Crystal record: RuMo2Al (Fm-3m)

RuMo2Al was modelled from RuCo2Al (Fm-3m; itself made from Co2NiAl by substitution) by replacing Co by Mo.

The geometry is from PBEsol (VASP, 500 eV cutoff) under symmetry constraints. Values from the machine-learned potential MACE-MPA-0 follow a separate relaxation.

Computing times, on virtual CPUs of a shared server
Method | k-points | One run
PBEsol (VASP) | 11×11×11 | 24 s on 1 CPU
r2SCAN (VASP) | 11×11×11 | 3.6 min on 1 CPU
MACE-MPA-0 | n/a | under 1 s on 1 CPU
One run is the wall time to compute the 4-atom cell from scratch, at fixed geometry with those k-points, plus any analysis of its bands, orbitals and charges, which differs between methods.

A machine-learned potential finds that this structure, once disturbed, distorts and gains at least 445 meV per atom. The plasma energy is the unscreened one, from the bands' slopes on the Fermi surface, which was sampled on a fine grid of its own, and not on the k-mesh. It is not the plasmon's energy, which is shifted by transitions between bands. Among metals that have been measured, Drude fits to optical data mostly come within 10% of such values for simple and noble metals. They are up to about 40% lower for transition metals and their compounds, and lower still for strongly correlated ones. The product ρλ of resistivity and mean free path follows from the Fermi surface alone, which was sampled on a fine grid of its own, and not on the k-mesh. It assumes one mean free path λ for all electrons, and gives neither ρ nor λ by itself. The smaller it is, the less resistivity a thin film's or wire's surfaces add. As a guide to real films it is rough: among metals that have been measured, fits to resistivity against thickness match it for some, and are larger for most, at times tenfold.

Property | PBEsol | MACE-MPA-0
Formation energy (eV/atom) | 0.170 | 0.164
Volume per atom (Å³) | 14.66 | 15.11
Drude plasma energy (mean over directions), in eV | 5.54 | n/a
Resistivity times mean free path, ρλ (mean over directions), in 10⁻¹⁶ Ω m² | 6.79 | n/a

It has no band gap in PBEsol, and the states at the Fermi level are mainly Mo d and Ru d.

At 0 K, PBEsol finds it unstable against strain. In PBEsol it is unstable against its elements.

data_RuMo2Al
_symmetry_space_group_name_H-M 'Fm-3m'
_symmetry_Int_Tables_number 225
_cell_length_a 6.167
_cell_length_b 6.167
_cell_length_c 6.167
_cell_angle_alpha 90
_cell_angle_beta 90
_cell_angle_gamma 90
loop_
_atom_site_label
_atom_site_fract_x
_atom_site_fract_y
_atom_site_fract_z
Al1 0 0 0
Mo1 0.25 0.25 0.25
Ru1 0 0 0.5